Computed properties of InCuO (Aem2)

The starting structure is that of Cu2O (Pn-3m), with 1/2 of the Cu replaced by In in one ordered arrangement.

How was it computed?
Structure relaxed by PBE in the program VASP. Relaxed separately: the machine-learned potential SevenNet-0.

Computing times, on virtual CPUs of a shared server
Method | k-points | One run
PBE (VASP) | 3×7×7 | 3.1 min on 4 CPUs
SevenNet-0 | n/a | under 1 s on 1 CPU
One run is the wall time to compute the 12-atom cell from scratch, at fixed geometry with those k-points, plus any analysis of its bands, orbitals and charges, which differs between methods.

The density of states is a broadened average over interpolated bands, and can be 20% or more from the value at the Fermi level itself.

What does the calculation predict?
Property | PBE | SevenNet-0
Formation energy (eV/atom) | −0.448 | −0.543
Volume per atom (Å³) | 17.80 | 17.17
Density of states within 0.4 eV of E_F (states/eV per atom) | 0.20 | n/a

It has no band gap in PBE, and the states at the Fermi level are mainly Cu d, O p and In s.

What is known of its stability?
At 0 K, SevenNet-0 finds it unstable, with imaginary vibration at the zone centre (down to 32i cm⁻¹).

Where are the atoms?
The crystal is orthorhombic (Aem2). Its primitive cell in extended XYZ format, in Å:
12
Lattice="10.5721 0 0 0 3.1134 -3.2453 0 3.1134 3.2453" pbc="T T T"
O 7.318 4.451 -1.623
O 9.655 1.59 -1.623
O 0.917 1.59 1.623
O 3.254 4.451 1.623
Cu 8.602 3.165 -1.623
Cu 0 4.682 0
Cu 1.97 3.165 1.623
Cu 0 1.568 0
In 5.286 4.454 0
In 7.723 3.452 1.623
In 5.286 1.341 0
In 2.849 3.452 -1.623